Relaxed structures: Sn2TiS4Se2

In Sn2TiS4Se2, a fraction x of the Se atoms was replaced by Te. Every composition used one cell of 9 atoms with 2 of these sites, and the atoms and the lattice relaxed.

Sn2TiS4Se2 (C2/m), relaxed in vdW-DF-C09 (SIESTA):
{"group": "C2/m", "cell": {"a": 13.144, "b": 3.653, "c": 8.715, "beta": 103.58}, "sites": [["S", "4i", 0.0242, 0, 0.2889], ["S", "4i", 0.1863, 0.5, 0.6352], ["Se", "4i", 0.1408, 0.5, 0.0074], ["Sn", "4i", 0.1689, 0.5, 0.3282], ["Ti", "2a", 0, 0, 0]]}

Sn2TiS4TeSe (Cm), relaxed in rVV10 (our DFT code):
{"group": "Cm", "cell": {"a": 14.19, "b": 3.703, "c": 8.945, "beta": 104.98}, "sites": [["S", "2a", 0.0334, 0, 0.2705], ["S", "2a", 0.1816, 0.5, 0.6292], ["S", "2a", 0.3053, 0, 0.3786], ["S", "2a", 0.4603, 0.5, 0.7108], ["Se", "2a", 0.1462, 0.5, 0.0064], ["Sn", "2a", 0.1686, 0.5, 0.3331], ["Sn", "2a", 0.3176, 0, 0.6776], ["Te", "2a", 0.3665, 0, 0.0118], ["Ti", "2a", 0.0206, 0, 0.982]]}

Sn2TiS4TeSe (Cm), relaxed in vdW-DF-C09 (SIESTA):
{"group": "Cm", "cell": {"a": 13.975, "b": 3.649, "c": 8.848, "beta": 105.04}, "sites": [["S", "2a", 0.031, 0, 0.2718], ["S", "2a", 0.1805, 0.5, 0.6297], ["S", "2a", 0.3076, 0, 0.3762], ["S", "2a", 0.4624, 0.5, 0.7101], ["Se", "2a", 0.1467, 0.5, 0.006], ["Sn", "2a", 0.1691, 0.5, 0.3312], ["Sn", "2a", 0.3188, 0, 0.678], ["Te", "2a", 0.3647, 0, 0.0121], ["Ti", "2a", 0.0192, 0, 0.9849]]}

Sn2TiS4Te2 (C2/m), relaxed in rVV10 (our DFT code):
{"group": "C2/m", "cell": {"a": 14.62, "b": 3.744, "c": 9.074, "beta": 105.99}, "sites": [["S", "4i", 0.0417, 0, 0.2798], ["S", "4i", 0.1906, 0.5, 0.622], ["Sn", "4i", 0.1765, 0.5, 0.3272], ["Te", "4i", 0.1418, 0.5, 0.9897], ["Ti", "2a", 0, 0, 0]]}
